Relaxed structures: TaW8

One point defect at a time was put into TaW8: W vacancy (next to 2 Ta and 6 W); Ta-on-W antisite (next to 8 W). The perfect cell has 27 atoms. Its lattice was held, and the atoms relaxed.

TaW8 (I4/mmm), relaxed in r2SCAN+D3(BJ)-ATM:
{"group": "I4/mmm", "cell": {"a": 9.527, "c": 3.174}, "sites": [["Ta", "2a", 0, 0, 0], ["W", "8h", 0.1687, 0.1687, 0.5], ["W", "8i", 0, 0.3339, 0]]}

A neutral W vacancy (next to 2 Ta and 6 W) in TaW8 (I4/mmm), 27-atom cell, relaxed in r2SCAN:
{"group": "Fmm2", "cell": {"a": 9.54, "b": 13.499, "c": 13.499}, "sites": [["Ta", "4a", 0, 0, 0.3319], ["Ta", "8d", 0.1621, 0, 0.8383], ["W", "4a", 0, 0, 0.6667], ["W", "8c", 0, 0.1662, 0.1646], ["W", "8c", 0, 0.1674, 0.5003], ["W", "8c", 0, 0.1711, 0.8331], ["W", "8d", 0.1641, 0, 0.1619], ["W", "8d", 0.1665, 0, 0.5028], ["W", "16e", 0.1672, 0.1671, 0], ["W", "16e", 0.1677, 0.166, 0.6664], ["W", "16e", 0.1679, 0.1673, 0.333]]}

A neutral W vacancy (next to 2 Ta and 6 W) in TaW8 (I4/mmm), 27-atom cell, relaxed in PBEsol:
{"group": "Fmm2", "cell": {"a": 9.498, "b": 13.431, "c": 13.431}, "sites": [["Ta", "4a", 0, 0, 0.332], ["Ta", "8d", 0.1624, 0, 0.838], ["W", "4a", 0, 0, 0.6667], ["W", "8c", 0, 0.1661, 0.1646], ["W", "8c", 0, 0.1674, 0.5003], ["W", "8c", 0, 0.1708, 0.8332], ["W", "8d", 0.1642, 0, 0.1623], ["W", "8d", 0.1666, 0, 0.5026], ["W", "16e", 0.1669, 0.167, 0], ["W", "16e", 0.1676, 0.1661, 0.6663], ["W", "16e", 0.1678, 0.1672, 0.3331]]}

A neutral W vacancy (next to 2 Ta and 6 W) in TaW8 (I4/mmm), 27-atom cell, relaxed in r2SCAN+D3(BJ)-ATM:
{"group": "Fmm2", "cell": {"a": 9.522, "b": 13.473, "c": 13.473}, "sites": [["Ta", "4a", 0, 0, 0.3319], ["Ta", "8d", 0.162, 0, 0.8384], ["W", "4a", 0, 0, 0.6668], ["W", "8c", 0, 0.1662, 0.1646], ["W", "8c", 0, 0.1674, 0.5003], ["W", "8c", 0, 0.1711, 0.8332], ["W", "8d", 0.164, 0, 0.1618], ["W", "8d", 0.1666, 0, 0.5027], ["W", "16e", 0.167, 0.1669, 0], ["W", "16e", 0.1677, 0.166, 0.6664], ["W", "16e", 0.1679, 0.1673, 0.333]]}

A neutral Ta-on-W antisite (next to 8 W) in TaW8 (I4/mmm), 27-atom cell, relaxed in r2SCAN:
{"group": "Imm2", "cell": {"a": 9.54, "b": 9.545, "c": 9.545}, "sites": [["Ta", "2b", 0, 0.5, 0.0003], ["Ta", "2b", 0, 0.5, 0.6667], ["Ta", "4c", 0.1665, 0, 0.1665], ["W", "2b", 0, 0.5, 0.333], ["W", "4c", 0.1665, 0, 0.8331], ["W", "4c", 0.1666, 0, 0.5004], ["W", "4d", 0, 0.166, 0.6665], ["W", "4d", 0, 0.1685, 0.3356], ["W", "4d", 0, 0.1686, 0.9979], ["W", "8e", 0.1665, 0.3315, 0.498], ["W", "8e", 0.1678, 0.3301, 0.8343], ["W", "8e", 0.1678, 0.3327, 0.1678]]}

A neutral Ta-on-W antisite (next to 8 W) in TaW8 (I4/mmm), 27-atom cell, relaxed in PBEsol:
{"group": "Imm2", "cell": {"a": 9.497, "b": 9.498, "c": 9.497}, "sites": [["Ta", "2b", 0, 0.5, 0.0002], ["Ta", "2b", 0, 0.5, 0.6662], ["Ta", "4d", 0, 0.1665, 0.0002], ["W", "2b", 0, 0.5, 0.3336], ["W", "4c", 0.1659, 0, 0.5002], ["W", "4c", 0.1683, 0, 0.1685], ["W", "4c", 0.1683, 0, 0.8313], ["W", "4d", 0, 0.1665, 0.3337], ["W", "4d", 0, 0.1665, 0.6661], ["W", "8e", 0.1671, 0.3323, 0.499], ["W", "8e", 0.1683, 0.3335, 0.1685], ["W", "8e", 0.1695, 0.3323, 0.8325]]}

A neutral Ta-on-W antisite (next to 8 W) in TaW8 (I4/mmm), 27-atom cell, relaxed in r2SCAN+D3(BJ)-ATM:
{"group": "Imm2", "cell": {"a": 9.522, "b": 9.527, "c": 9.527}, "sites": [["Ta", "2b", 0, 0.5, 0.0003], ["Ta", "2b", 0, 0.5, 0.6667], ["Ta", "4c", 0.1665, 0, 0.1665], ["W", "2b", 0, 0.5, 0.333], ["W", "4c", 0.1665, 0, 0.833], ["W", "4c", 0.1666, 0, 0.5004], ["W", "4d", 0, 0.166, 0.6665], ["W", "4d", 0, 0.1685, 0.3355], ["W", "4d", 0, 0.1685, 0.998], ["W", "8e", 0.1665, 0.3315, 0.498], ["W", "8e", 0.1677, 0.3302, 0.8343], ["W", "8e", 0.1677, 0.3328, 0.1677]]}
